Relaxed structures: Si3Ge2C3

The amount of P in Si3Ge2C3 was varied, by putting it in place of one Si atom (next to 3 C and 1 Si) in cells of 32 and 16 atoms. In each cell the atoms and the lattice relaxed.

P substituting for Si (next to 3 C and 1 Si) in Si3Ge2C3 (Cmm2), 8.33% P, relaxed in PBE (GPAW):
32
Lattice="-4.687 -4.7652 -4.7787 4.6893 4.7629 -4.7787 4.8403 -4.7632 -4.7811" pbc="T T T"
C 4.836 -4.754 -14.285
Ge 1.37 -5.849 -10.653
Ge 3.564 -3.662 -10.645
Ge 6.062 -1.123 -10.645
C 2.486 -7.14 -9.506
C 0.092 -4.759 -9.483
C 2.456 -2.322 -9.462
C 4.705 -0.037 -9.462
Si 3.553 -5.847 -8.466
P 3.491 -1.091 -8.451
Si 8.247 -1.076 -8.466
Si 1.373 -3.683 -8.441
Si 6.048 1.068 -8.441
C 2.42 -0.037 -7.318
Si 0.124 -7.155 -7.239
C 2.458 -4.764 -7.247
Si 0.043 -2.382 -7.228
Si 4.791 -2.37 -7.24
C 7.147 0 -7.247
Ge -3.394 -5.851 -5.877
Ge -1.237 -3.659 -5.877
Ge 3.525 -3.657 -5.875
Ge 1.305 -1.119 -5.862
Ge 3.484 1.095 -5.862
C 2.415 -2.396 -4.704
C 0.007 0 -4.707
C 2.344 2.375 -4.707
Si -3.401 -3.687 -3.713
Si 3.478 -1.078 -3.679
Si 1.282 1.083 -3.701
C 2.369 0.013 -2.48
Si 0.037 -2.385 -2.449

P substituting for Si (next to 3 C and 1 Si) in Si3Ge2C3 (Cmm2), 16.7% P, relaxed in PBE (GPAW):
16
Lattice="4.6938 4.7698 0 0.0738 -4.7671 -4.7922 -4.7458 -0.0243 -4.7703" pbc="T T T"
C -2.321 -2.409 -9.489
C 0.024 -0.025 -9.489
Si -3.383 -3.713 -8.505
Si -1.263 -1.104 -8.466
Ge -1.21 -3.683 -5.86
Ge -3.452 -1.095 -5.87
Ge 1.316 -1.116 -5.86
Ge -1.308 1.084 -5.87
C -0.029 -0.026 -4.695
C 2.372 2.414 -4.695
P -1.294 -1.074 -3.689
Si 1.306 1.062 -3.674
Si 0.032 -2.379 -2.467
C -2.351 -0.033 -2.514
C 2.389 -0.004 -2.484
Si -0.02 2.367 -2.437
